Computed properties of Sc4InGaS2 (P-6m2)

Sc4InGaS2 was modelled from Sc2InSe (P63/mmc) by replacing Se by S, then making a 1 + 1 superlattice of In and Ga (0001) planes (on the ordered crystal's own axes).

VASP relaxed the cell in r2SCAN, with PBE PAW potentials (S, Sc_sv, Ga_d, In_d), a 450 eV cutoff, Gaussian smearing of 0.1 eV. That geometry also served for the hybrid HSE06 (VASP) and PBEsol+SOC (GPAW). A copy was also relaxed with PBEsol (Quantum ESPRESSO).

Computing times, on virtual CPUs of a shared Intel Xeon server
Method | k-points | One run
r2SCAN (VASP) | 11×11×2 | not given
r2SCAN (GPAW) | 11×11×2 | 3.9 min on 6 CPUs
PBEsol (Quantum ESPRESSO) | 11×11×2 | not given
PBEsol+SOC (GPAW) | 11×11×2 | 14 min on 2 CPUs
v2-sregTM (VASP) | 11×11×2 | not given
HSE06 (VASP) | 10×10×2 | not given
One run is the wall time to compute the 8-atom cell from scratch, at fixed geometry with those k-points, plus any analysis of its bands, orbitals and charges, which differs between methods. HSE06 (VASP) takes its exact exchange from every second k-point along each axis.

The formation energy's elemental references include the S8 molecule. HSE06 tends to make a metal's bands too wide and its moments too large, so a GGA is often nearer to measurement. The density of states is a broadened average over interpolated bands, and can be 20% or more from the value at the Fermi level itself. The k-mesh alone can make changes of about 3% in the density of states, so its trend here is hardly resolved.

Method | Formation energy (eV/atom) | Volume per atom (Å³) | Density of states within 0.4 eV of E_F (states/eV per atom)
r2SCAN | −1.336 | 20.22 | 0.52
HSE06 | n/a | n/a | 0.41
PBEsol | −1.277 | 19.51 | 0.54
PBEsol+SOC | n/a | n/a | 0.57

It has no band gap in r2SCAN, and the states at the Fermi level are mainly Sc d. It has none in HSE06 either.

At 0 K, the machine-learned potential SevenNet-l3i5 finds no imaginary vibration in a supercell of 32 atoms.

The crystal is hexagonal (P-6m2). Its primitive cell in extended XYZ format, in Å:
8
Lattice="3.5666 0 0 -1.7833 3.0887 0 0 0 14.6866" pbc="T T T"
Sc 0 2.059 8.723
Sc 1.783 1.03 5.689
Sc 1.783 1.03 1.654
Sc 0 2.059 13.307
S 0 0 0.128
S 0 0 7.216
Ga 0 2.059 3.672
In 1.783 1.03 11.015